Crystal record: Ti5Re3 (P4/mmm)

This crystal was modelled from Ti5Mo3 (P4/mmm) by replacing Mo by Re.

We optimised the atoms and lattice with plane-wave r2SCAN in our DFT code, keeping the symmetry. For comparison we relaxed it with PBEsol (our DFT code).

Computing times, on virtual CPUs of a shared AMD EPYC server
Method | k-points | One run
r2SCAN (our DFT code) | 12×12×3 | 49 s on 1 CPU
r2SCAN (GPAW) | 12×12×3 | not given
PBEsol (our DFT code) | 12×12×3 | 34 s on 1 CPU
r2SCAN+SOC (our DFT code) | 12×12×3 | 73 s on 2 CPUs
r2SCAN-L (VASP) | 12×12×3 | not given
HSE06 (our DFT code) | 10×10×3 | 39 s on 6 CPUs
One run is the wall time to compute the 8-atom cell from scratch, at fixed geometry with those k-points, plus any analysis of its bands, orbitals and charges, which differs between methods.

The resistivity is only the part that phonons cause in a perfect, ordered crystal, by the Boltzmann equation with harmonic phonons and no thermal expansion. In tests, half of 74 compounds measured 1.1 to 2 times r2SCAN's value, or 1.2 to 2.1 times PBEsol's, in part from their defects. A quarter measured more, carbides often several times as much, and a few about a third less than was computed. Spin-orbit coupling is left out, and can matter with Re: in tests with Ta, W, Re, Ir and Pt, leaving it out put the resistivity 4 to 36% low. With a mean free path under about 3 nm a real metal's resistivity begins to saturate. That is left out, and may be why PBEsol puts titanium's and vanadium's about 25% high. The mean over directions is the inverse of the mean conductivity, and is near a polycrystal's value.

{"space_group": "P4/mmm (No. 123)", "abc_angstrom": [3.156, 3.156, 12.613], "angles": [90, 90, 90], "sites": [["Ti", "1a", 0, 0, 0], ["Ti", "2g", 0, 0, 0.235], ["Ti", "2h", 0.5, 0.5, 0.3854], ["Re", "1b", 0, 0, 0.5], ["Re", "2h", 0.5, 0.5, 0.1258]]}

Method | Formation energy (eV/atom) | Volume per atom (Å³) | Resistivity from phonons at 300 K (mean over directions), in μΩ cm | Bulk modulus (GPa)
r2SCAN | −0.348 | 15.70 | n/a | n/a
PBEsol | −0.308 | 15.28 | 44.1 | 182

It has no band gap in r2SCAN, and the states at the Fermi level are mainly Ti d. It has none in HSE06 either.

At 0 K, PBEsol finds no imaginary vibration in a supercell of 256 atoms.